W3Ag (P2/m)

The starting structure is that of W (Im-3m), with 1/4 of the W replaced by Ag in one ordered arrangement.

How was it computed?
The geometry is from PBE (VASP, 450 eV cutoff) under symmetry constraints. Values from the machine-learned potential PET-OMAD-S follow a separate relaxation.

Computing times, on virtual CPUs of a shared server
Method | k-points | One run
PBE (VASP) | 7×8×6 | 4.3 min on 2 CPUs
r2SCAN (VASP) | 7×8×6 | 3 min on 8 CPUs
PET-OMAD-S | n/a | under 1 s on 1 CPU
One run is the wall time to compute the 8-atom cell from scratch, at fixed geometry with those k-points, plus any analysis of its bands, orbitals and charges, which differs between methods.

The density of states is a broadened average over interpolated bands, and can be 20% or more from the value at the Fermi level itself. The k-mesh alone can make changes of about 3% in the density of states, so its trend here is hardly resolved.

Where are the atoms?
The crystal is monoclinic, P2/m (No. 10), with a = 5.354 Å, b = 4.501 Å, c = 5.606 Å, β = 103.1°. Its sites are Ag 2n (0.751, 1/2, 0.132); W 1a (0, 0, 0), 2m (0.484, 0, 0.250), 2n (0.264, 1/2, 0.375), 1c (0, 0, 1/2).

What does the calculation predict?
Formation energy (eV/atom): PBE gives 0.516, PET-OMAD-S gives 0.494
Volume per atom (Å³): PBE gives 16.45, PET-OMAD-S gives 15.87
Bulk modulus (GPa): PET-OMAD-S gives 257
Density of states at E_F (states/eV per atom): PBE gives 0.72

It has no band gap in PBE, and the states at the Fermi level are mainly W d.

What is known of its stability?
At 0 K, PET-OMAD-S finds no imaginary vibration in a supercell of 64 atoms. In PBE it is unstable against its elements.